Crystal record: KVTeO4 (P63)

The starting structure is that of KLiSO4 (P63), with Li replaced by V, and S replaced by Te.

VASP relaxed the atoms and the lattice in PBE+U, with PBE PAW potentials (O, K_sv, V_pv, Te), a 520 eV cutoff, Gaussian smearing of 0.05 eV, U = 3.25 eV on V d and 5×5×3 k-points along the computed cell's own vectors. r2SCAN was run once at that geometry, with no U, from the same starting spins. The spins are collinear and spin–orbit coupling is left out, so no moment has an orbital part. An atom's moment is the part within a sphere round it, so the atoms' moments needn't add up to the cell's. In a test, such moments on V to Ni lay typically 0.2 to 0.4 μB from measured ordered moments. In a test, a search of spin orders like the one below ended with antiparallel spins for three in four known antiferromagnets, and with parallel ones for seven in eight ferromagnets.

Computing times, on virtual CPUs of a shared Intel Xeon server
Method | k-points | Work | Runs | Total CPU time
PBE+U (VASP) | 5×5×3 | 1 cell of 14 atoms, relaxed | 5 | 2.2 h
r2SCAN (VASP) | 5×5×3 | 1 cell of 14 atoms, fixed geometry | 1 | 13 min
A total includes any relaxation, mostly from another method's geometry, and further runs for band edges, spin states, other properties or references, whose cells and meshes can differ.

A machine-learned potential finds that the relaxed structure, once disturbed, distorts and gains about 47 meV per atom or more. The PBE+U formation energy is against the pure elements, each relaxed by the same method but with no U on V. It includes the fitted corrections of Wang et al. (2021) that the Materials Project uses: −0.687 eV for each O and −1.700 eV for each V. In a test on known compounds, such values lay typically 0.05 eV per atom from measured enthalpies, and over 0.18 in one case of ten. It doesn't show whether the crystal is stable against other compounds.

Property | Method and value
Net spin moment of the 14-atom cell | PBE+U gives 4.00 μB, r2SCAN gives 3.99 μB
Formation energy | PBE+U gives −1.858 eV/atom
Volume | PBE+U gives 18.97 Å³ per atom

In PBE+U the state given has parallel spins, and a gap at the computed k-points. Its spins started with sizes of 3 μB on V. The crystal was first relaxed from a start with parallel spins, and two other patterns of signs were then tried at that geometry. The first state is the one given. The nearest other had antiparallel spins that cancel, and lay 1 meV per atom of V above it. So small a difference leaves the true order open. The relaxation kept the symmetry of the atoms and their starting spins. Any distortions of under 0.02 Å were then averaged out.

The crystal is hexagonal, P63 (No. 173), with a = 5.994 Å, c = 8.538 Å. These and the sites are of the conventional cell, and the computed one has 14 atoms.

Element | Site | Position | Spin moment in PBE+U (μB) | Spin moment in r2SCAN (μB)
O | 6c | 0.3675, 0.0227, 0.2258 | 0.00 | 0.00
O | 2b | 1/3, 2/3, 0.0207 | 0.00 | 0.01
K | 2a | 0, 0, 0.0117 | 0.00 | 0.00
V | 2b | 2/3, 1/3, 0.2973 | 1.85 | 1.78
Te | 2b | 1/3, 2/3, 0.2429 | 0.03 | 0.05